Relaxed structures: PtSeTe

In PtSeTe, every Pt atom was replaced by V, Zr or W. Each began in the structure of PtSeTe, and the atoms and the lattice relaxed within its symmetry.

PtSeTe (P3m1), relaxed in rev-vdW-DF2 (VASP):
{"group": "P3m1", "cell": {"a": 3.941, "c": 15.118}, "sites": [["Pt", "1b", "1/3", "2/3", 0.3335], ["Pt", "1b", "1/3", "2/3", 0.6652], ["Pt", "1b", "1/3", "2/3", 0.9983], ["Se", "1a", 0, 0, 0.2502], ["Se", "1a", 0, 0, 0.5844], ["Se", "1c", "2/3", "1/3", 0.7459], ["Te", "1a", 0, 0, 0.9036], ["Te", "1c", "2/3", "1/3", 0.0929], ["Te", "1c", "2/3", "1/3", 0.4259]]}

PtSeTe (P3m1), relaxed in r2SCAN+rVV10 (VASP):
{"group": "P3m1", "cell": {"a": 3.91, "c": 15.44}, "sites": [["Pt", "1b", "1/3", "2/3", 0.3335], ["Pt", "1b", "1/3", "2/3", 0.6652], ["Pt", "1b", "1/3", "2/3", 0.9985], ["Se", "1a", 0, 0, 0.2518], ["Se", "1a", 0, 0, 0.5863], ["Se", "1c", "2/3", "1/3", 0.7441], ["Te", "1a", 0, 0, 0.9063], ["Te", "1c", "2/3", "1/3", 0.0908], ["Te", "1c", "2/3", "1/3", 0.4234]]}

VSeTe (P3m1), spin-polarized, relaxed in rev-vdW-DF2 (VASP):
{"group": "P3m1", "cell": {"a": 3.483, "c": 19.085}, "sites": [["Se", "1a", 0, 0, 0.2518], ["Se", "1a", 0, 0, 0.5877], ["Se", "1c", "2/3", "1/3", 0.7459], ["Te", "1a", 0, 0, 0.9066], ["Te", "1c", "2/3", "1/3", 0.0914], ["Te", "1c", "2/3", "1/3", 0.423], ["V", "1b", "1/3", "2/3", 0.3278], ["V", "1b", "1/3", "2/3", 0.6668], ["V", "1b", "1/3", "2/3", 0.9989]]}

VSeTe (P3m1), spin-polarized, relaxed in r2SCAN+rVV10 (VASP) (doubtful):
{"group": "P3m1", "cell": {"a": 3.552, "c": 19.14}, "sites": [["Se", "1a", 0, 0, 0.2549], ["Se", "1a", 0, 0, 0.5894], ["Se", "1c", "2/3", "1/3", 0.7434], ["Te", "1a", 0, 0, 0.9069], ["Te", "1c", "2/3", "1/3", 0.0898], ["Te", "1c", "2/3", "1/3", 0.423], ["V", "1b", "1/3", "2/3", 0.3281], ["V", "1b", "1/3", "2/3", 0.6663], ["V", "1b", "1/3", "2/3", 0.9983]]}

ZrSeTe (P3m1), relaxed in rev-vdW-DF2 (VASP):
{"group": "P3m1", "cell": {"a": 3.835, "c": 19.386}, "sites": [["Se", "1a", 0, 0, 0.2509], ["Se", "1a", 0, 0, 0.5848], ["Se", "1c", "2/3", "1/3", 0.7466], ["Te", "1a", 0, 0, 0.9028], ["Te", "1c", "2/3", "1/3", 0.0946], ["Te", "1c", "2/3", "1/3", 0.427], ["Zr", "1b", "1/3", "2/3", 0.3292], ["Zr", "1b", "1/3", "2/3", 0.6656], ["Zr", "1b", "1/3", "2/3", 0.9986]]}

WSeTe (P3m1), unstable to distortion according to a learned potential, relaxed in rev-vdW-DF2 (VASP):
{"group": "P3m1", "cell": {"a": 3.41, "c": 20.638}, "sites": [["Se", "1a", 0, 0, 0.2511], ["Se", "1a", 0, 0, 0.586], ["Se", "1c", "2/3", "1/3", 0.7465], ["Te", "1a", 0, 0, 0.9066], ["Te", "1c", "2/3", "1/3", 0.0908], ["Te", "1c", "2/3", "1/3", 0.4242], ["W", "1b", "1/3", "2/3", 0.3301], ["W", "1b", "1/3", "2/3", 0.6662], ["W", "1b", "1/3", "2/3", 0.9985]]}

WSeTe (P3m1), unstable to distortion according to a learned potential, relaxed in r2SCAN+rVV10 (VASP):
{"group": "P3m1", "cell": {"a": 3.432, "c": 20.627}, "sites": [["Se", "1a", 0, 0, 0.253], ["Se", "1a", 0, 0, 0.5874], ["Se", "1c", "2/3", "1/3", 0.7444], ["Te", "1a", 0, 0, 0.9079], ["Te", "1c", "2/3", "1/3", 0.0895], ["Te", "1c", "2/3", "1/3", 0.4228], ["W", "1b", "1/3", "2/3", 0.3304], ["W", "1b", "1/3", "2/3", 0.6659], ["W", "1b", "1/3", "2/3", 0.9986]]}

WSeTe (P3m1), held on the lattice of PtSeTe, relaxed in rev-vdW-DF2 (VASP):
{"group": "P3m1", "cell": {"a": 3.941, "c": 15.118}, "sites": [["Se", "1a", 0, 0, 0.2482], ["Se", "1a", 0, 0, 0.5805], ["Se", "1c", "2/3", "1/3", 0.7492], ["Te", "1a", 0, 0, 0.8964], ["Te", "1c", "2/3", "1/3", 0.1003], ["Te", "1c", "2/3", "1/3", 0.4335], ["W", "1b", "1/3", "2/3", 0.3292], ["W", "1b", "1/3", "2/3", 0.6644], ["W", "1b", "1/3", "2/3", 0.9982]]}

WSeTe (P3m1), held on the lattice of PtSeTe, relaxed in r2SCAN+rVV10 (VASP):
{"group": "P3m1", "cell": {"a": 3.91, "c": 15.44}, "sites": [["Se", "1a", 0, 0, 0.2483], ["Se", "1a", 0, 0, 0.5808], ["Se", "1c", "2/3", "1/3", 0.7491], ["Te", "1a", 0, 0, 0.8977], ["Te", "1c", "2/3", "1/3", 0.0992], ["Te", "1c", "2/3", "1/3", 0.4323], ["W", "1b", "1/3", "2/3", 0.3295], ["W", "1b", "1/3", "2/3", 0.6647], ["W", "1b", "1/3", "2/3", 0.9984]]}
